Relaxed structures: Ag

One point defect at a time was put into strained Ag: Ag interstitial; B interstitial. The perfect cell has 36 atoms. Its lattice was held, and the atoms relaxed.

Ag (P63/mmc), under -0.75% of biaxial strain in the (0001) plane, relaxed in PBE:
{"group": "P6_3/mmc", "cell": {"a": 2.911, "c": 4.835}, "sites": [["Ag", "2d", "1/3", "2/3", 0.75]]}

A neutral Ag interstitial in Ag (P63/mmc), under -0.75% of biaxial strain in the (0001) plane, 36-atom cell, relaxed in PBE:
37
Lattice="-4.367 7.5639 0 -4.367 -7.5639 0 0 0 9.6696" pbc="T T T"
Ag -4.14 3.963 0.747
Ag -1.554 -0.533 0.763
Ag -2.922 -3.365 1.176
Ag -4.342 -5.835 1.251
Ag -5.767 -3.364 1.254
Ag -7.349 -0.881 1.307
Ag -4.336 -0.812 1.283
Ag -5.782 1.703 1.284
Ag -2.868 1.705 1.289
Ag -5.231 5.368 2.524
Ag -4.458 -4.255 3.639
Ag -5.759 -1.66 3.6
Ag -1.421 0.68 3.563
Ag -7.229 0.886 3.596
Ag -3.036 3.474 3.563
Ag -4.336 0.859 3.657
Ag -3.078 -1.704 3.816
Ag -5.931 3.224 3.826
Ag -3.901 6.16 4.441
Ag -2.843 1.72 5.895
Ag -4.3 -5.925 5.976
Ag -5.825 -3.284 5.972
Ag -2.966 -3.391 6.089
Ag -4.334 -0.785 6.129
Ag -1.539 -0.848 6.127
Ag -5.758 1.68 6.134
Ag -4.416 4.138 6.124
Ag -7.027 -0.698 6.528
Ag -2.788 3.341 8.24
Ag -1.411 0.953 8.251
Ag -2.96 -1.718 8.429
Ag -5.881 3.342 8.426
Ag -4.38 5.88 8.43
Ag -4.36 -4.199 8.456
Ag -4.315 0.871 8.534
Ag -5.771 -1.702 8.68
Ag -7.267 0.895 8.68

A neutral B interstitial in Ag (P63/mmc), under -0.75% of biaxial strain in the (0001) plane, 36-atom cell, relaxed in PBE:
{"group": "P-3m1", "cell": {"a": 8.734, "c": 9.67}, "sites": [["Ag", "6i", 0.1112, 0.5556, 0.3733], ["Ag", "6i", 0.1114, 0.2229, 0.3772], ["Ag", "6i", 0.1116, 0.5558, 0.8738], ["Ag", "6i", 0.116, 0.232, 0.8664], ["Ag", "6i", 0.2228, 0.4456, 0.1241], ["Ag", "6i", 0.223, 0.446, 0.6221], ["B", "1a", 0, 0, 0]]}
